Relaxed structures: Ge3Si

In Ge3Si, every Si atom was replaced by C or Sn. Each began in the structure of Ge3Si, and the atoms and the lattice relaxed within its symmetry.

Ge3Si (C2/m), relaxed in PBE:
{"group": "C2/m", "cell": {"a": 8.027, "b": 8.031, "c": 6.951, "beta": 125.23}, "sites": [["Ge", "4i", 0.0685, 0.5, 0.878], ["Ge", "8j", 0.061, 0.2455, 0.3718], ["Si", "4i", 0.0597, 0, 0.8781]]}

Ge3Si (C2/m), relaxed in r2SCAN:
{"group": "C2/m", "cell": {"a": 7.931, "b": 7.934, "c": 6.868, "beta": 125.24}, "sites": [["Ge", "4i", 0.0677, 0.5, 0.8777], ["Ge", "8j", 0.0612, 0.2462, 0.3722], ["Si", "4i", 0.0602, 0, 0.8776]]}

Ge3C (C2/m), relaxed in PBE:
{"group": "C2/m", "cell": {"a": 7.447, "b": 7.445, "c": 6.192, "beta": 125.69}, "sites": [["C", "4i", 0.0329, 0, 0.905], ["Ge", "4i", 0.111, 0.5, 0.8938], ["Ge", "8j", 0.053, 0.2123, 0.3483]]}

Ge3Sn (C2/m), relaxed in PBE:
{"group": "C2/m", "cell": {"a": 8.475, "b": 8.481, "c": 7.312, "beta": 125.17}, "sites": [["Ge", "4i", 0.0464, 0.5, 0.866], ["Ge", "8j", 0.0669, 0.2616, 0.383], ["Sn", "4i", 0.0706, 0, 0.867]]}

Ge3Sn (C2/m), relaxed in r2SCAN:
{"group": "C2/m", "cell": {"a": 8.351, "b": 8.362, "c": 7.206, "beta": 125.17}, "sites": [["Ge", "4i", 0.0461, 0.5, 0.8659], ["Ge", "8j", 0.0669, 0.2618, 0.3829], ["Sn", "4i", 0.0706, 0, 0.8669]]}
